Computed properties of Al4SeS3Cl4 (P3m1)

This crystal was built from AlSCl (P3m1) by replacing 25% of the S by Se in an ordered pattern.

VASP relaxed the cell in HSE06+D3, with PBE PAW potentials (Al, S, Cl, Se), a 370 eV cutoff, Gaussian smearing of 0.02 eV, 25% exact exchange screened at 0.2 1/Å, and energies, forces and stresses corrected to twice the k-points along each axis by r2SCAN's change. A copy was also relaxed with r2SCAN+D3(BJ) (our DFT code) and the machine-learned potential PET-OMAD-S+D3(BJ).

Computing times, on virtual CPUs of a shared AMD EPYC server
Method | k-points | One run
HSE06+D3 (VASP) | 2×2×2 | not given
r2SCAN+D3(BJ) (our DFT code) | 4×4×4 | 40 s on 1 CPU
rSCAN (GPAW) | 4×4×4 | not given
B3LYP (VASP) | 3×2×2 | not given
PET-OMAD-S+D3(BJ) | n/a | under 1 s on 1 CPU
One run is the wall time to compute the 12-atom cell from scratch, at fixed geometry with those k-points, plus any analysis of its bands, orbitals and charges, which differs between methods. Semilocal runs correct the energies, forces and stresses of HSE06+D3 (VASP) for a coarse k-mesh, and a single run's time leaves them out.

The formation energy's elemental references include the S8 molecule. HSE06+D3 (VASP): In tests on layered crystals, this functional mostly had a layer's own lattice within 1%, but put the layers 2 to 3% too far apart. The HSE06+D3 k-mesh is coarse, which can put its gap about 0.1 eV off.

The crystal is trigonal (P3m1). Its primitive cell in POSCAR format:
Al4SeS3Cl4
1.0
0 6.3678 0
6.3424 0 -3.6618
-6.3424 0 -3.6618
Al Se S Cl
4 1 3 4
Direct
0.003 0.9979 0.9959
0.003 0.9979 0.5021
0.0016 0.5 0
0.003 0.5041 0.5021
0.1789 0.1667 0.3333
0.1496 0.167 0.8335
0.1496 0.6665 0.333
0.1496 0.6665 0.8335
0.6768 0.9999 0.9999
0.6768 0.9999 0.5001
0.6754 0.5 0
0.6768 0.5001 0.5001

Property | Method and value
Band gap (eV) | HSE06+D3 gives 4.89, r2SCAN+D3(BJ) gives 4.20
Formation energy (eV/atom) | r2SCAN+D3(BJ) gives −1.495, PET-OMAD-S+D3(BJ) gives −1.282
Volume per atom (Å³) | HSE06+D3 gives 24.65, r2SCAN+D3(BJ) gives 23.88, PET-OMAD-S+D3(BJ) gives 22.62
Bulk modulus (GPa) | PET-OMAD-S+D3(BJ) gives 29

In HSE06+D3 the gap is direct in this ordered cell; the valence edge is mainly Cl p; the conduction edge is mainly Al s and S s.

At 0 K, HSE06+D3 finds no imaginary vibration at the zone centre.